Relaxed structures: Mg2Ga2S5

Sheets with different numbers of (0001) layers were taken from layered Mg2Ga2S5, stacked as in the bulk. Indices refer to the conventional cell of the ordered crystal (P-3m1). Each sheet stands free in vacuum, and its atoms and in-plane lattice relaxed.

Mg2Ga2S5 (P-3m1), relaxed in LDA (GPAW):
{"group": "P-3m1", "cell": {"a": 3.661, "c": 14.982}, "sites": [["Ga", "2d", "1/3", "2/3", 0.3329], ["Mg", "2d", "1/3", "2/3", 0.9006], ["S", "1a", 0, 0, 0], ["S", "2d", "1/3", "2/3", 0.1868], ["S", "2d", "1/3", "2/3", 0.5996]]}

Mg2Ga2S5 (P-3m1), relaxed in r2SCAN+rVV10 (VASP):
{"group": "P-3m1", "cell": {"a": 3.687, "c": 15.166}, "sites": [["Ga", "2d", "1/3", "2/3", 0.3315], ["Mg", "2d", "1/3", "2/3", 0.9005], ["S", "1a", 0, 0, 0], ["S", "2d", "1/3", "2/3", 0.1878], ["S", "2d", "1/3", "2/3", 0.6031]]}

A sheet of Mg2Ga2S5 (P-3m1), 1 layer, relaxed in HSE06+D3 (VASP):
9
Lattice="3.6861 0 0 -1.8431 3.1923 0 0 0 25.1786" pbc="T T F"
S 1.843 1.064 6.579
Ga 0 2.128 7.574
S 0 2.128 9.752
Mg 1.843 1.064 11.086
S 0 0 12.589
Mg 0 2.128 14.092
S 1.843 1.064 15.426
Ga 1.843 1.064 17.605
S 0 2.128 18.599

A sheet of Mg2Ga2S5 (P-3m1), 1 layer, relaxed in rVV10 (our DFT code):
9
Lattice="3.7411 0 0 -1.8705 3.2399 0 0 0 25.1786" pbc="T T F"
S 1.871 1.08 6.492
Ga 0 2.16 7.514
S 0 2.16 9.729
Mg 1.871 1.08 11.062
S 0 0 12.589
Mg 0 2.16 14.117
S 1.871 1.08 15.449
Ga 1.871 1.08 17.665
S 0 2.16 18.686

A sheet of Mg2Ga2S5 (P-3m1), 1 layer, relaxed in r2SCAN+D3(BJ) (our DFT code):
9
Lattice="3.6827 0 0 -1.8413 3.1893 0 0 0 25.1786" pbc="T T F"
S 1.841 1.063 6.573
Ga 0 2.126 7.568
S 0 2.126 9.745
Mg 1.841 1.063 11.084
S 0 0 12.589
Mg 0 2.126 14.095
S 1.841 1.063 15.434
Ga 1.841 1.063 17.611
S 0 2.126 18.605

A sheet of Mg2Ga2S5 (P-3m1), 1 layer, relaxed in LDA (GPAW):
9
Lattice="3.6568 0 0 -1.8284 3.1669 0 0 0 25.1786" pbc="T T F"
S 1.828 1.056 6.583
Ga 0 2.111 7.597
S 0 2.111 9.786
Mg 1.828 1.056 11.099
S 0 0 12.589
Mg 0 2.111 14.08
S 1.828 1.056 15.393
Ga 1.828 1.056 17.582
S 0 2.111 18.596

A sheet of Mg2Ga2S5 (P-3m1), 1 layer, relaxed in r2SCAN+rVV10 (VASP):
9
Lattice="3.6832 0 0 -1.8416 3.1898 0 0 0 25.1786" pbc="T T F"
S 1.842 1.063 6.562
Ga 0 2.127 7.561
S 0 2.127 9.74
Mg 1.842 1.063 11.08
S 0 0 12.589
Mg 0 2.127 14.098
S 1.842 1.063 15.438
Ga 1.842 1.063 17.617
S 0 2.127 18.616

A sheet of Mg2Ga2S5 (P-3m1), 2 layers, relaxed in HSE06+D3 (VASP):
18
Lattice="3.6863 0 0 -1.8432 3.1924 0 0 0 40.4572" pbc="T T F"
S 1.843 1.064 6.571
Ga 0 2.128 7.566
S 0 2.128 9.744
Mg 1.843 1.064 11.076
S 0 0 12.576
Mg 0 2.128 14.076
S 1.843 1.064 15.405
Ga 1.843 1.064 17.582
S 0 2.128 18.57
S 1.843 1.064 21.887
Ga 0 2.128 22.875
S 0 2.128 25.052
Mg 1.843 1.064 26.381
S 0 0 27.881
Mg 0 2.128 29.382
S 1.843 1.064 30.713
Ga 1.843 1.064 32.892
S 0 2.128 33.886

A sheet of Mg2Ga2S5 (P-3m1), 2 layers, relaxed in rVV10 (our DFT code):
18
Lattice="3.7437 0 0 -1.8718 3.2421 0 0 0 40.4572" pbc="T T F"
S 1.872 1.081 6.512
Ga 0 2.161 7.532
S 0 2.161 9.748
Mg 1.872 1.081 11.078
S 0 0 12.605
Mg 0 2.161 14.131
S 1.872 1.081 15.46
Ga 1.872 1.081 17.675
S 0 2.161 18.69
S 1.872 1.081 21.767
Ga 0 2.161 22.782
S 0 2.161 24.997
Mg 1.872 1.081 26.327
S 0 0 27.852
Mg 0 2.161 29.379
S 1.872 1.081 30.709
Ga 1.872 1.081 32.925
S 0 2.161 33.945

A sheet of Mg2Ga2S5 (P-3m1), 2 layers, relaxed in r2SCAN+D3(BJ) (our DFT code):
18
Lattice="3.6827 0 0 -1.8414 3.1894 0 0 0 40.4572" pbc="T T F"
S 1.841 1.063 6.6
Ga 0 2.126 7.595
S 0 2.126 9.772
Mg 1.841 1.063 11.111
S 0 0 12.617
Mg 0 2.126 14.123
S 1.841 1.063 15.462
Ga 1.841 1.063 17.638
S 0 2.126 18.628
S 1.841 1.063 21.829
Ga 0 2.126 22.819
S 0 2.126 24.996
Mg 1.841 1.063 26.335
S 0 0 27.84
Mg 0 2.126 29.346
S 1.841 1.063 30.685
Ga 1.841 1.063 32.862
S 0 2.126 33.857

A sheet of Mg2Ga2S5 (P-3m1), 2 layers, relaxed in LDA (GPAW):
18
Lattice="3.6581 0 0 -1.8291 3.168 0 0 0 40.4572" pbc="T T F"
S 1.829 1.056 6.716
Ga 0 2.112 7.729
S 0 2.112 9.918
Mg 1.829 1.056 11.23
S 0 0 12.721
Mg 0 2.112 14.212
S 1.829 1.056 15.524
Ga 1.829 1.056 17.714
S 0 2.112 18.727
S 1.829 1.056 21.73
Ga 0 2.112 22.744
S 0 2.112 24.933
Mg 1.829 1.056 26.245
S 0 0 27.736
Mg 0 2.112 29.227
S 1.829 1.056 30.539
Ga 1.829 1.056 32.728
S 0 2.112 33.741

A sheet of Mg2Ga2S5 (P-3m1), 2 layers, relaxed in r2SCAN+rVV10 (VASP):
18
Lattice="3.6848 0 0 -1.8424 3.1911 0 0 0 40.4572" pbc="T T F"
S 1.842 1.064 6.607
Ga 0 2.127 7.605
S 0 2.127 9.785
Mg 1.842 1.064 11.127
S 0 0 12.637
Mg 0 2.127 14.147
S 1.842 1.064 15.488
Ga 1.842 1.064 17.668
S 0 2.127 18.662
S 1.842 1.064 21.796
Ga 0 2.127 22.789
S 0 2.127 24.969
Mg 1.842 1.064 26.31
S 0 0 27.82
Mg 0 2.127 29.33
S 1.842 1.064 30.672
Ga 1.842 1.064 32.852
S 0 2.127 33.851
